Trigonal La2CrVO6 from first principles

This crystal was modelled from La2CrNiO6 (R-3; itself made from LaNiO3 by substitution) by replacing Ni by V.

We optimised the atoms and lattice with plane-wave PBEsol in Quantum ESPRESSO, keeping the symmetry. We then ran PBEsol+U (VASP; U = 4.2 eV on Ti d, U = 4 eV on V d, U = 3.7 eV on Cr d, U = 4 eV on Fe d, U = 6.4 eV on Ni d) on the result. For comparison we relaxed it with the machine-learned potential MACE-MPA-0.

Computing times, on virtual CPUs of a shared server
Method | k-points | One run
PBEsol (Quantum ESPRESSO) | 7×7×7 | 4.4 min on 8 CPUs
PBEsol+U (VASP) | 7×7×7 | not given
MACE-MPA-0 | n/a | under 1 s on 1 CPU
One run is the wall time to compute the 10-atom cell from scratch, at fixed geometry with those k-points, plus any analysis of its bands, orbitals and charges, which differs between methods.

The density of states is a broadened average over interpolated bands, and can be 20% or more from the value at the Fermi level itself. PBEsol often misses the gap of magnetic compounds like this one. Bulk La2CrVO6 was computed with parallel spins. At its relaxed geometry under PBEsol, one antiparallel start ends about 145 meV per magnetic atom lower, so the moment, gap and stability given are not the ground state's.

The crystal is trigonal (R-3). Its primitive cell in POSCAR format:
La2CrVO6
1.0
0 -3.1935 4.3917
2.7657 1.5968 4.3917
-2.7657 1.5968 4.3917
O Cr V La
6 1 1 2
Direct
0.8182 0.2491 0.6837
0.2491 0.6837 0.8182
0.6837 0.8182 0.2491
0.1818 0.7509 0.3163
0.3163 0.1818 0.7509
0.7509 0.3163 0.1818
0 0 0
0.5 0.5 0.5
0.2499 0.2499 0.2499
0.7501 0.7501 0.7501

At 0 K, MACE-MPA-0 finds a vibration that is very soft or unstable.

Property | Method and value
Formation energy (eV/atom) | PBEsol gives −2.909
Spin moment per atom (μB) | PBEsol gives 0.50, PBEsol+U gives 0.50
Volume per atom (Å³) | PBEsol gives 11.64, MACE-MPA-0 gives 12.35
Density of states at E_F (states/eV per atom) | PBEsol gives 0.62, PBEsol+U gives 0.47

It has no band gap in PBEsol, and the states at the Fermi level are mainly V d. Local-orbital PBE in the program CP2K has no result, as it failed a test of convergence.